Relaxed structures: YGeSi

In YGeSi, every Y atom was replaced by Nd or Lu. Each began in the structure of YGeSi, and the atoms and the lattice relaxed within its symmetry.

YGeSi (Cmcm), relaxed in r2SCAN (our DFT code):
{"group": "Cmcm", "cell": {"a": 3.945, "b": 16.657, "c": 3.816}, "sites": [["Ge", "4c", 0, 0.254, 0.75], ["Si", "4c", 0, 0.4583, 0.25], ["Y", "4c", 0, 0.1052, 0.25]]}

YGeSi (Cmcm), relaxed in HSE06 (our DFT code):
{"group": "Cmcm", "cell": {"a": 3.961, "b": 16.448, "c": 3.807}, "sites": [["Ge", "4c", 0, 0.2543, 0.25], ["Si", "4c", 0, 0.4572, 0.75], ["Y", "4c", 0, 0.1042, 0.75]]}

YGeSi (Cmcm), relaxed in HISS (our DFT code):
{"group": "Cmcm", "cell": {"a": 3.942, "b": 16.528, "c": 3.794}, "sites": [["Ge", "4c", 0, 0.2548, 0.25], ["Si", "4c", 0, 0.4581, 0.75], ["Y", "4c", 0, 0.105, 0.75]]}

YGeSi (Cmcm), relaxed in WC (SIESTA):
{"group": "Cmcm", "cell": {"a": 3.995, "b": 15.984, "c": 3.81}, "sites": [["Ge", "4c", 0, 0.2538, 0.25], ["Si", "4c", 0, 0.4541, 0.75], ["Y", "4c", 0, 0.1023, 0.75]]}

NdGeSi (Cmcm), spin-polarized, relaxed in r2SCAN (our DFT code):
{"group": "Cmcm", "cell": {"a": 3.973, "b": 17.919, "c": 3.857}, "sites": [["Ge", "4c", 0, 0.2558, 0.25], ["Nd", "4c", 0, 0.1069, 0.75], ["Si", "4c", 0, 0.4631, 0.75]]}

NdGeSi (Cmcm), spin-polarized, relaxed in HISS (our DFT code):
{"group": "Cmcm", "cell": {"a": 3.986, "b": 17.668, "c": 3.83}, "sites": [["Ge", "4c", 0, 0.2602, 0.25], ["Nd", "4c", 0, 0.1063, 0.75], ["Si", "4c", 0, 0.4622, 0.75]]}

LuGeSi (Cmcm), relaxed in r2SCAN (our DFT code):
{"group": "Cmcm", "cell": {"a": 3.901, "b": 15.697, "c": 3.773}, "sites": [["Ge", "4c", 0, 0.2528, 0.25], ["Lu", "4c", 0, 0.103, 0.75], ["Si", "4c", 0, 0.454, 0.75]]}

LuGeSi (Cmcm), relaxed in HSE06 (our DFT code):
{"group": "Cmcm", "cell": {"a": 3.939, "b": 15.598, "c": 3.786}, "sites": [["Ge", "4c", 0, 0.2528, 0.25], ["Lu", "4c", 0, 0.1024, 0.75], ["Si", "4c", 0, 0.4532, 0.75]]}

LuGeSi (Cmcm), relaxed in HISS (our DFT code):
{"group": "Cmcm", "cell": {"a": 3.903, "b": 15.7, "c": 3.771}, "sites": [["Ge", "4c", 0, 0.253, 0.25], ["Lu", "4c", 0, 0.1031, 0.75], ["Si", "4c", 0, 0.4544, 0.75]]}

LuGeSi (Cmcm), relaxed in WC (SIESTA):
{"group": "Cmcm", "cell": {"a": 3.945, "b": 15.163, "c": 3.765}, "sites": [["Ge", "4c", 0, 0.2528, 0.25], ["Lu", "4c", 0, 0.1007, 0.75], ["Si", "4c", 0, 0.4499, 0.75]]}

LuGeSi (Cmcm), held on the lattice of YGeSi, relaxed in PBEsol (our DFT code):
{"group": "Cmcm", "cell": {"a": 3.963, "b": 15.986, "c": 3.798}, "sites": [["Ge", "4c", 0, 0.2531, 0.25], ["Lu", "4c", 0, 0.1023, 0.75], ["Si", "4c", 0, 0.4534, 0.75]]}

LuGeSi (Cmcm), held on the lattice of YGeSi, relaxed in r2SCAN (our DFT code):
{"group": "Cmcm", "cell": {"a": 3.945, "b": 16.66, "c": 3.816}, "sites": [["Ge", "4c", 0, 0.2546, 0.25], ["Lu", "4c", 0, 0.1052, 0.75], ["Si", "4c", 0, 0.4569, 0.75]]}

LuGeSi (Cmcm), held on the lattice of YGeSi, relaxed in HISS (our DFT code):
{"group": "Cmcm", "cell": {"a": 3.942, "b": 16.53, "c": 3.793}, "sites": [["Ge", "4c", 0, 0.2554, 0.75], ["Lu", "4c", 0, 0.1053, 0.25], ["Si", "4c", 0, 0.4569, 0.25]]}
